Relaxed structures: WMoN2

One point defect at a time was put into WMoN2: Mo vacancy (site 2 of 2); W-on-Mo antisite (site 2 of 2). The perfect cell has 24 atoms. Its lattice was held, and the atoms relaxed.

WMoN2 (Cm), relaxed in PBEsol (VASP):
{"group": "Cm", "cell": {"a": 5.699, "b": 17.107, "c": 2.845, "beta": 119.95}, "sites": [["Mo", "2a", 0.4972, 0, 0.9976], ["Mo", "4b", 0.4991, 0.1659, 0.9993], ["N", "4b", 0.329, 0.0833, 0.3291], ["N", "4b", 0.3324, 0.2512, 0.3322], ["N", "4b", 0.3382, 0.4164, 0.338], ["W", "2a", 0.0029, 0, 0.0029], ["W", "4b", 0.0012, 0.1674, 0.0012]]}

A neutral Mo vacancy (site 2 of 2) in WMoN2 (Cm), 24-atom cell, relaxed in PBEsol (VASP):
23
Lattice="-5.6908 0 0 -2.8454 0 4.9376 1.4227 8.5533 2.4688" pbc="T T T"
W -5.679 0 0.028
W -2.849 0 0.025
N -5.694 1.449 1.625
N -2.841 1.464 1.615
N -2.851 4.334 1.633
N -0.002 4.299 1.631
Mo -1.416 2.836 2.447
Mo -7.104 0 2.485
Mo -4.275 2.732 2.474
W -4.284 5.675 2.478
W -1.407 5.698 2.47
N -7.113 1.363 4.136
N -1.429 4.219 4.102
N -4.27 4.255 4.1
N -4.271 7.104 4.094
N -1.419 7.089 4.084
N -4.27 1.457 4.151
W -5.675 2.855 4.939
W -2.862 2.878 4.947
Mo -5.684 5.717 4.916
Mo -2.852 5.822 4.943
N -2.847 7.096 6.619
N -5.69 7.19 6.605

A neutral W-on-Mo antisite (site 2 of 2) in WMoN2 (Cm), 24-atom cell, relaxed in PBEsol (VASP):
24
Lattice="-5.6908 0 0 -2.8454 0 4.9376 1.4227 8.5533 2.4688" pbc="T T T"
W -5.686 0 0.006
W -2.85 0 0.007
N -5.68 1.405 1.629
N -2.855 1.404 1.63
N -2.843 4.301 1.641
N -0.003 4.298 1.645
W -4.268 0 2.461
Mo -1.422 0 2.455
Mo -4.265 2.849 2.461
Mo -1.425 2.835 2.474
W -4.265 5.69 2.473
W -1.426 5.69 2.474
N -7.115 1.435 4.14
N -4.268 1.411 4.126
N -4.271 4.255 4.114
N -1.421 4.252 4.11
N -4.258 7.148 4.098
N -1.433 7.15 4.099
W -5.694 2.863 4.943
W -2.842 2.863 4.942
Mo -5.693 5.718 4.943
Mo -2.842 5.704 4.929
N -5.692 7.118 6.609
N -2.845 7.143 6.595
